Computed properties of Ca2LaPO6 (P21/c)

This crystal was derived from Ca2LaSbO6 (P21/c) by replacing Sb by P.

The geometry is from r2SCAN (VASP, 520 eV cutoff) under symmetry constraints. Single-point runs followed with the hybrid HSE06 (VASP). Values from PBEsol (VASP) follow a separate relaxation.

Computing times, on virtual CPUs of a shared Intel Xeon server
Method | k-points | One run
r2SCAN (VASP) | 5×4×3 | not given
r2SCAN (GPAW) | 5×4×3 | 86 min on 8 CPUs
PBEsol (VASP) | 5×4×3 | not given
HSE06 (VASP) | 3×2×2 | not given
One run is the wall time to compute the 20-atom cell from scratch, at fixed geometry with those k-points, plus any analysis of its bands, orbitals and charges, which differs between methods.

The formation energy's elemental references include orthorhombic P.

data_Ca2LaPO6
_symmetry_space_group_name_H-M 'P21/c'
_symmetry_Int_Tables_number 14
_cell_length_a 5.466
_cell_length_b 5.684
_cell_length_c 9.533
_cell_angle_alpha 90
_cell_angle_beta 124.3
_cell_angle_gamma 90
loop_
_atom_site_label
_atom_site_fract_x
_atom_site_fract_y
_atom_site_fract_z
O1 0.1972 0.9543 0.2931
O2 0.2859 0.3307 0.0407
O3 0.402 0.7516 0.0636
Ca1 0.7384 0.0481 0.254
P1 0.5 0 0.5
La1 0 0 0

Ca has 8 O at 2.38 to 2.90 Å; La has 6 O at 2.33 to 2.38 Å; P has 6 O at 1.72 to 1.75 Å.

Property | Method and value
Band gap (eV) | r2SCAN gives 4.28, HSE06 gives 5.38, PBEsol gives 3.71
Formation energy (eV/atom) | r2SCAN gives −2.987, PBEsol gives −2.859
Volume per atom (Å³) | r2SCAN gives 12.23, PBEsol gives 12.10
Harmonic-mean electron mass (m_e) | r2SCAN gives 1.050, PBEsol gives 1.001
Harmonic-mean hole mass (m_e) | r2SCAN gives 2.15, PBEsol gives 2.12

In r2SCAN the gap is indirect; the valence edge is mainly O p.

At 0 K, the machine-learned potential MACE-MPA-0 finds it unstable, with imaginary vibration in a supercell of 80 atoms (down to 72i cm⁻¹).